Relaxed structures: Ni3Fe

In Ni3Fe, one Ni atom in 24 was replaced by Cd, Pb or Bi. All runs used one cell of 32 atoms, in which the atoms and the lattice relaxed.

Cd substituting for Ni in Ni3Fe (Pm-3m), 1 in 24, spin-polarized, relaxed in PBEsol:
{"group": "P4/mmm", "cell": {"a": 7.051, "c": 6.996}, "sites": [["Cd", "1a", 0, 0, 0], ["Fe", "4j", 0.2602, 0.2602, 0], ["Fe", "4k", 0.2501, 0.2501, 0.5], ["Ni", "1b", 0, 0, 0.5], ["Ni", "1c", 0.5, 0.5, 0], ["Ni", "1d", 0.5, 0.5, 0.5], ["Ni", "2e", 0, 0.5, 0.5], ["Ni", "2f", 0, 0.5, 0], ["Ni", "8s", 0, 0.2575, 0.2565], ["Ni", "8t", 0.2507, 0.5, 0.2518]]}

Pb substituting for Ni in Ni3Fe (Pm-3m), 1 in 24, spin-polarized, relaxed in PBEsol:
{"group": "P4/mmm", "cell": {"a": 7.083, "c": 7.022}, "sites": [["Fe", "4j", 0.2643, 0.2643, 0], ["Fe", "4k", 0.2505, 0.2505, 0.5], ["Ni", "1b", 0, 0, 0.5], ["Ni", "1c", 0.5, 0.5, 0], ["Ni", "1d", 0.5, 0.5, 0.5], ["Ni", "2e", 0, 0.5, 0.5], ["Ni", "2f", 0, 0.5, 0], ["Ni", "8s", 0, 0.2602, 0.2585], ["Ni", "8t", 0.2511, 0.5, 0.2529], ["Pb", "1a", 0, 0, 0]]}

Bi substituting for Ni in Ni3Fe (Pm-3m), 1 in 24, spin-polarized, relaxed in PBEsol:
{"group": "P4/mmm", "cell": {"a": 7.088, "c": 7.031}, "sites": [["Bi", "1a", 0, 0, 0], ["Fe", "4j", 0.2652, 0.2652, 0], ["Fe", "4k", 0.2507, 0.2507, 0.5], ["Ni", "1b", 0, 0, 0.5], ["Ni", "1c", 0.5, 0.5, 0], ["Ni", "1d", 0.5, 0.5, 0.5], ["Ni", "2e", 0, 0.5, 0.5], ["Ni", "2f", 0, 0.5, 0], ["Ni", "8s", 0, 0.2608, 0.2589], ["Ni", "8t", 0.2512, 0.5, 0.2532]]}
